Crystal record: Zr2SnGeO8 (I-42m)

Zr2SnGeO8 was derived from Zr3GeO8 (I-42m) by replacing 33.3% of the Zr by Sn in an ordered pattern.

We optimised the atoms and lattice with plane-wave PBE in our DFT code, keeping the symmetry. We then ran the hybrid PBEsol0 (VASP) on the result. For comparison we relaxed it with the machine-learned potential MACE-MPA-0 and r2SCAN (our DFT code).

Computing times, on virtual CPUs of a shared Intel Xeon (Granite Rapids) server
Method | k-points | One run
PBE (our DFT code) | 6×6×6 | 80 s on 1 CPU
r2SCAN (our DFT code) | 6×6×6 | 31 s on 1 CPU
PBEsol0 (VASP) | 3×3×3 | not given
MACE-MPA-0 | n/a | under 1 s on 1 CPU
One run is the wall time to compute the 12-atom cell from scratch, at fixed geometry with those k-points, plus any analysis of its bands, orbitals and charges, which differs between methods.

Band gap (eV): PBE gives 2.29, PBEsol0 gives 4.44, r2SCAN gives 3.19
Formation energy (eV/atom): PBE gives −2.448, MACE-MPA-0 gives −2.610, r2SCAN gives −2.729
Volume per atom (Å³): PBE gives 11.25, MACE-MPA-0 gives 11.27, r2SCAN gives 10.92
Bulk modulus (GPa): PBE gives 185, MACE-MPA-0 gives 205, r2SCAN gives 216
Harmonic-mean electron mass (m_e): PBE gives 0.418, r2SCAN gives 0.475
Harmonic-mean hole mass (m_e): PBE gives 2.21, r2SCAN gives 2.07
Shear modulus (GPa): PBE gives 61, MACE-MPA-0 gives 67, r2SCAN gives 75

In PBE the gap is indirect; the valence edge is mainly O p.

At 0 K, PBE finds no imaginary vibration at the zone centre.

data_Zr2SnGeO8
_symmetry_space_group_name_H-M 'I-42m'
_symmetry_Int_Tables_number 121
_cell_length_a 5.047
_cell_length_b 5.047
_cell_length_c 10.603
_cell_angle_alpha 90
_cell_angle_beta 90
_cell_angle_gamma 90
loop_
_atom_site_label
_atom_site_fract_x
_atom_site_fract_y
_atom_site_fract_z
O1 0.195 0.195 0.3392
O2 0.2152 0.2152 0.0895
Ge1 0 0 0
Sn1 0 0 0.5
Zr1 0 0.5 0.25

Zr has 8 O at 2.06 to 2.48 Å; Sn has 8 O at 2.20 to 2.24 Å; Ge has 4 O at 1.81 Å.